Relaxed structures: Pb5Sn3SeTe7

One point defect at a time was put into Pb5Sn3SeTe7: Sn vacancy (site 1 of 3); Pb vacancy (site 2 of 5). The perfect cell has 48 atoms. Its lattice was held, and the atoms relaxed.

Pb5Sn3SeTe7 (Cm), relaxed in r2SCAN:
{"group": "Cm", "cell": {"a": 7.87, "b": 4.543, "c": 29.833, "beta": 95.04}, "sites": [["Pb", "2a", 0.0629, 0, 0.1883], ["Pb", "2a", 0.3121, 0, 0.9363], ["Pb", "2a", 0.3161, 0.5, 0.4471], ["Pb", "2a", 0.4358, 0.5, 0.807], ["Pb", "2a", 0.4394, 0, 0.3176], ["Se", "2a", 0.0016, 0.5, 0.5051], ["Sn", "2a", 0.0606, 0.5, 0.6807], ["Sn", "2a", 0.1862, 0, 0.5576], ["Sn", "2a", 0.1875, 0.5, 0.0624], ["Te", "2a", 0.0006, 0, 0.0021], ["Te", "2a", 0.1238, 0.5, 0.8724], ["Te", "2a", 0.1277, 0, 0.3831], ["Te", "2a", 0.2472, 0, 0.7427], ["Te", "2a", 0.2511, 0.5, 0.2536], ["Te", "2a", 0.3731, 0.5, 0.6201], ["Te", "2a", 0.3744, 0, 0.124]]}

Pb5Sn3SeTe7 (Cm), relaxed in PBEsol:
{"group": "Cm", "cell": {"a": 7.765, "b": 4.483, "c": 29.423, "beta": 95.05}, "sites": [["Pb", "2a", 0.063, 0, 0.1886], ["Pb", "2a", 0.312, 0, 0.9365], ["Pb", "2a", 0.3162, 0.5, 0.4475], ["Pb", "2a", 0.4356, 0.5, 0.807], ["Pb", "2a", 0.4395, 0, 0.3179], ["Se", "2a", 0.0019, 0.5, 0.5051], ["Sn", "2a", 0.0602, 0.5, 0.6806], ["Sn", "2a", 0.1857, 0, 0.5573], ["Sn", "2a", 0.1875, 0.5, 0.0626], ["Te", "2a", 0.0007, 0, 0.0021], ["Te", "2a", 0.1239, 0.5, 0.8723], ["Te", "2a", 0.1279, 0, 0.3831], ["Te", "2a", 0.2471, 0, 0.7424], ["Te", "2a", 0.2512, 0.5, 0.2536], ["Te", "2a", 0.3731, 0.5, 0.6198], ["Te", "2a", 0.3744, 0, 0.1238]]}

A neutral Sn vacancy (site 1 of 3) in Pb5Sn3SeTe7 (Cm), 48-atom cell, relaxed in r2SCAN:
47
Lattice="-6.8152 3.9348 0 0 7.8695 0 -2.2717 -1.3116 -29.7171" pbc="T T T"
Pb -2.258 3.9 -27.763
Pb -6.839 3.964 -27.763
Pb -4.496 7.897 -27.764
Te -2.268 1.314 -25.918
Te -4.534 5.243 -25.854
Te -6.813 9.191 -25.854
Pb -4.576 2.645 -23.872
Pb -2.269 6.519 -23.872
Pb -6.779 6.579 -23.876
Te -6.754 3.907 -22.011
Te -2.266 4.002 -22.011
Te -4.608 7.832 -22.009
Sn -4.554 5.247 -20.271
Sn -6.819 9.172 -20.271
Te -4.595 2.631 -18.421
Te -2.291 6.509 -18.421
Te -6.773 6.582 -18.447
Sn -4.624 7.823 -16.753
Sn -6.758 3.867 -16.713
Sn -2.302 4.018 -16.713
Se -4.512 5.172 -15.034
Se -6.864 9.245 -15.034
Se -2.254 1.322 -14.948
Pb -4.496 2.581 -13.387
Pb -6.884 6.518 -13.383
Pb -2.285 6.62 -13.387
Te -2.256 3.923 -11.398
Te -6.818 3.954 -11.398
Te -4.548 7.867 -11.358
Pb -2.282 1.305 -9.507
Pb -4.548 5.251 -9.494
Pb -6.814 9.175 -9.494
Te -4.546 2.627 -7.522
Te -6.807 6.563 -7.539
Te -2.27 6.554 -7.522
Pb -6.807 3.932 -5.618
Pb -2.27 3.943 -5.618
Pb -4.544 7.869 -5.626
Te -2.27 1.313 -3.653
Te -4.539 5.248 -3.659
Te -6.811 9.185 -3.659
Sn -4.527 2.625 -1.844
Sn -6.807 6.563 -1.816
Sn -2.262 6.572 -1.844
Te -6.813 3.948 -0.028
Te -2.259 3.93 -0.028
Te -4.547 7.868 -0.034

A neutral Sn vacancy (site 1 of 3) in Pb5Sn3SeTe7 (Cm), 48-atom cell, relaxed in PBEsol:
47
Lattice="-6.7245 3.8824 0 0 7.7648 0 -2.2415 -1.2941 -29.309" pbc="T T T"
Pb -6.742 3.906 -27.369
Pb -2.23 3.856 -27.369
Pb -4.448 7.785 -27.364
Te -2.241 1.295 -25.524
Te -4.476 5.17 -25.503
Te -6.727 9.069 -25.503
Pb -4.51 2.604 -23.521
Pb -2.242 6.439 -23.521
Pb -6.688 6.492 -23.535
Te -6.692 3.869 -21.695
Te -2.237 3.917 -21.695
Te -4.526 7.74 -21.692
Sn -4.479 5.164 -19.964
Sn -6.733 9.068 -19.964
Te -4.51 2.595 -18.184
Te -2.249 6.444 -18.184
Te -6.705 6.482 -18.198
Sn -6.687 3.853 -16.483
Sn -2.248 3.929 -16.483
Sn -4.545 7.729 -16.479
Se -2.231 1.3 -14.816
Se -4.472 5.148 -14.823
Se -6.743 9.083 -14.823
Pb -4.455 2.557 -13.213
Pb -6.764 6.448 -13.224
Pb -2.255 6.511 -13.213
Te -6.721 3.892 -11.257
Te -2.232 3.88 -11.257
Te -4.485 7.763 -11.24
Pb -2.249 1.29 -9.375
Pb -4.483 5.174 -9.376
Pb -6.727 9.06 -9.376
Te -6.72 6.473 -7.45
Te -4.486 2.591 -7.436
Te -2.24 6.467 -7.436
Pb -6.72 3.883 -5.539
Pb -2.239 3.886 -5.539
Pb -4.488 7.762 -5.545
Te -2.238 1.296 -3.611
Te -4.484 5.179 -3.613
Te -6.723 9.057 -3.613
Sn -4.471 2.588 -1.805
Sn -6.72 6.473 -1.795
Sn -2.236 6.481 -1.805
Te -6.724 3.888 -0.029
Te -2.237 3.88 -0.029
Te -4.485 7.764 -0.034

A neutral Pb vacancy (site 2 of 5) in Pb5Sn3SeTe7 (Cm), 48-atom cell, relaxed in r2SCAN:
47
Lattice="-6.8152 3.9348 0 0 7.8695 0 -2.2717 -1.3116 -29.7171" pbc="T T T"
Pb -2.279 3.871 -27.698
Pb -6.741 3.978 -27.686
Pb -4.602 7.895 -27.698
Te -2.253 1.329 -25.883
Te -4.527 5.256 -25.871
Te -6.791 9.188 -25.883
Pb -4.58 2.616 -24.033
Pb -6.84 6.53 -24.033
Te -6.854 3.912 -22.116
Te -2.265 3.884 -22.012
Te -4.585 7.901 -22.012
Sn -4.71 5.15 -20.397
Sn -2.345 1.354 -20.347
Sn -6.815 9.097 -20.347
Te -4.493 2.604 -18.459
Te -6.807 6.612 -18.459
Te -2.313 6.534 -18.403
Sn -2.381 3.97 -16.677
Sn -4.568 7.757 -16.677
Sn -6.983 3.838 -16.637
Se -2.125 1.221 -15.045
Se -4.487 5.279 -15.031
Se -6.821 9.354 -15.045
Pb -4.604 2.624 -13.312
Pb -6.845 6.506 -13.312
Pb -2.303 6.54 -13.307
Te -2.216 3.926 -11.397
Te -6.737 3.98 -11.428
Te -4.523 7.922 -11.397
Pb -2.299 1.323 -9.425
Pb -4.527 5.256 -9.423
Pb -6.818 9.152 -9.425
Te -4.5 2.649 -7.551
Te -6.771 6.583 -7.551
Te -2.23 6.582 -7.533
Pb -2.266 3.946 -5.56
Pb -4.531 7.869 -5.56
Pb -6.808 3.939 -5.531
Te -2.234 1.327 -3.679
Te -4.509 5.266 -3.675
Te -6.783 9.206 -3.679
Sn -4.574 2.646 -1.782
Sn -6.811 6.52 -1.782
Sn -2.223 6.586 -1.775
Te -6.784 3.953 -0.071
Te -2.241 3.95 -0.026
Te -4.515 7.888 -0.026

A neutral Pb vacancy (site 2 of 5) in Pb5Sn3SeTe7 (Cm), 48-atom cell, relaxed in PBEsol:
47
Lattice="-6.7245 3.8824 0 0 7.7648 0 -2.2415 -1.2941 -29.309" pbc="T T T"
Pb -2.232 3.827 -27.32
Pb -6.653 3.924 -27.319
Pb -4.526 7.801 -27.32
Te -2.236 1.283 -25.507
Te -4.457 5.191 -25.511
Te -6.731 9.069 -25.507
Pb -4.479 2.587 -23.694
Pb -6.724 6.475 -23.694
Te -6.771 3.855 -21.806
Te -2.238 3.843 -21.736
Te -4.516 7.787 -21.736
Sn -2.249 1.319 -20.068
Sn -4.587 5.117 -20.103
Sn -6.707 9.04 -20.068
Te -4.468 2.57 -18.195
Te -6.733 6.493 -18.195
Te -2.272 6.453 -18.17
Sn -6.789 3.845 -16.432
Sn -2.277 3.912 -16.428
Sn -4.475 7.719 -16.428
Se -2.198 1.25 -14.819
Se -4.476 5.181 -14.818
Se -6.741 9.118 -14.819
Pb -4.494 2.583 -13.166
Pb -6.735 6.463 -13.166
Pb -2.255 6.463 -13.145
Te -6.699 3.897 -11.253
Te -2.229 3.873 -11.238
Te -4.485 7.781 -11.238
Pb -2.244 1.296 -9.323
Pb -4.477 5.18 -9.318
Pb -6.724 9.056 -9.323
Te -4.472 2.594 -7.433
Te -6.714 6.477 -7.433
Te -2.23 6.478 -7.419
Pb -6.711 3.89 -5.479
Pb -2.233 3.886 -5.496
Pb -4.475 7.77 -5.496
Te -2.232 1.296 -3.61
Te -4.469 5.185 -3.606
Te -6.718 9.066 -3.61
Sn -4.496 2.613 -1.761
Sn -6.71 6.448 -1.761
Sn -2.194 6.498 -1.756
Te -6.708 3.892 -0.034
Te -2.232 3.889 -0.021
Te -4.473 7.77 -0.021
